Relaxed structures: CdZn2O3

A uniaxial stress strained CdZn2O3 along [0001]. Positive strain is tensile. Indices refer to the conventional cell of the ordered crystal (P63mc). The atoms and the rest of the lattice relaxed, so that the only stress is the imposed one.

CdZn2O3 (P63mc), relaxed in PBEsol (our DFT code):
{"group": "P6_3mc", "cell": {"a": 3.315, "c": 16.498}, "sites": [["Cd", "2b", "1/3", "2/3", 0.0041], ["O", "2b", "1/3", "2/3", 0.137], ["O", "2b", "1/3", "2/3", 0.4457], ["O", "2b", "1/3", "2/3", 0.792], ["Zn", "2b", "1/3", "2/3", 0.3282], ["Zn", "2b", "1/3", "2/3", 0.6733]]}

CdZn2O3 (P63mc), relaxed in optB88-vdW (SIESTA):
{"group": "P6_3mc", "cell": {"a": 3.338, "c": 16.738}, "sites": [["Cd", "2b", "1/3", "2/3", 0.0045], ["O", "2b", "1/3", "2/3", 0.1364], ["O", "2b", "1/3", "2/3", 0.4456], ["O", "2b", "1/3", "2/3", 0.7915], ["Zn", "2b", "1/3", "2/3", 0.3287], ["Zn", "2b", "1/3", "2/3", 0.6736]]}

CdZn2O3 (P63mc), +0.8% uniaxial strain along [0001], relaxed in PBEsol (our DFT code):
{"group": "P6_3mc", "cell": {"a": 3.305, "c": 16.63}, "sites": [["Cd", "2b", "1/3", "2/3", 0.0045], ["O", "2b", "1/3", "2/3", 0.1365], ["O", "2b", "1/3", "2/3", 0.4453], ["O", "2b", "1/3", "2/3", 0.7916], ["Zn", "2b", "1/3", "2/3", 0.3287], ["Zn", "2b", "1/3", "2/3", 0.6737]]}

CdZn2O3 (P63mc), +0.8% uniaxial strain along [0001], relaxed in r2SCAN (our DFT code):
{"group": "P6_3mc", "cell": {"a": 3.313, "c": 16.648}, "sites": [["Cd", "2b", "1/3", "2/3", 0.0043], ["O", "2b", "1/3", "2/3", 0.1368], ["O", "2b", "1/3", "2/3", 0.4452], ["O", "2b", "1/3", "2/3", 0.7917], ["Zn", "2b", "1/3", "2/3", 0.3285], ["Zn", "2b", "1/3", "2/3", 0.6739]]}

CdZn2O3 (P63mc), +1.6% uniaxial strain along [0001], relaxed in PBEsol (our DFT code):
{"group": "P6_3mc", "cell": {"a": 3.295, "c": 16.762}, "sites": [["Cd", "2b", "1/3", "2/3", 0.0049], ["O", "2b", "1/3", "2/3", 0.136], ["O", "2b", "1/3", "2/3", 0.445], ["O", "2b", "1/3", "2/3", 0.7912], ["Zn", "2b", "1/3", "2/3", 0.3291], ["Zn", "2b", "1/3", "2/3", 0.674]]}

CdZn2O3 (P63mc), +1.6% uniaxial strain along [0001], relaxed in r2SCAN (our DFT code):
{"group": "P6_3mc", "cell": {"a": 3.303, "c": 16.78}, "sites": [["Cd", "2b", "1/3", "2/3", 0.0046], ["O", "2b", "1/3", "2/3", 0.1363], ["O", "2b", "1/3", "2/3", 0.4449], ["O", "2b", "1/3", "2/3", 0.7913], ["Zn", "2b", "1/3", "2/3", 0.329], ["Zn", "2b", "1/3", "2/3", 0.6742]]}

CdZn2O3 (P63mc), +2.4% uniaxial strain along [0001], relaxed in PBEsol (our DFT code):
{"group": "P6_3mc", "cell": {"a": 3.285, "c": 16.894}, "sites": [["Cd", "2b", "1/3", "2/3", 0.0053], ["O", "2b", "1/3", "2/3", 0.1356], ["O", "2b", "1/3", "2/3", 0.4447], ["O", "2b", "1/3", "2/3", 0.7908], ["Zn", "2b", "1/3", "2/3", 0.3296], ["Zn", "2b", "1/3", "2/3", 0.6744]]}

CdZn2O3 (P63mc), +2.4% uniaxial strain along [0001], relaxed in r2SCAN (our DFT code):
{"group": "P6_3mc", "cell": {"a": 3.294, "c": 16.912}, "sites": [["Cd", "2b", "1/3", "2/3", 0.005], ["O", "2b", "1/3", "2/3", 0.1358], ["O", "2b", "1/3", "2/3", 0.4446], ["O", "2b", "1/3", "2/3", 0.7909], ["Zn", "2b", "1/3", "2/3", 0.3294], ["Zn", "2b", "1/3", "2/3", 0.6746]]}

CdZn2O3 (P63mc), +2.4% uniaxial strain along [0001], relaxed in optB88-vdW (SIESTA):
{"group": "P6_3mc", "cell": {"a": 3.308, "c": 17.136}, "sites": [["Cd", "2b", "1/3", "2/3", 0.0056], ["O", "2b", "1/3", "2/3", 0.1352], ["O", "2b", "1/3", "2/3", 0.4447], ["O", "2b", "1/3", "2/3", 0.7903], ["Zn", "2b", "1/3", "2/3", 0.3298], ["Zn", "2b", "1/3", "2/3", 0.6747]]}

CdZn2O3 (P63mc), +2.4% uniaxial strain along [0001], other dimensions held, relaxed in PBEsol (our DFT code):
{"group": "P6_3mc", "cell": {"a": 3.315, "c": 16.894}, "sites": [["Cd", "2b", "1/3", "2/3", 0.0046], ["O", "2b", "1/3", "2/3", 0.1359], ["O", "2b", "1/3", "2/3", 0.4451], ["O", "2b", "1/3", "2/3", 0.7912], ["Zn", "2b", "1/3", "2/3", 0.3294], ["Zn", "2b", "1/3", "2/3", 0.6741]]}

CdZn2O3 (P63mc), +2.4% uniaxial strain along [0001], other dimensions held, relaxed in r2SCAN (our DFT code):
{"group": "P6_3mc", "cell": {"a": 3.324, "c": 16.912}, "sites": [["Cd", "2b", "1/3", "2/3", 0.0044], ["O", "2b", "1/3", "2/3", 0.1361], ["O", "2b", "1/3", "2/3", 0.4451], ["O", "2b", "1/3", "2/3", 0.7912], ["Zn", "2b", "1/3", "2/3", 0.3292], ["Zn", "2b", "1/3", "2/3", 0.6743]]}
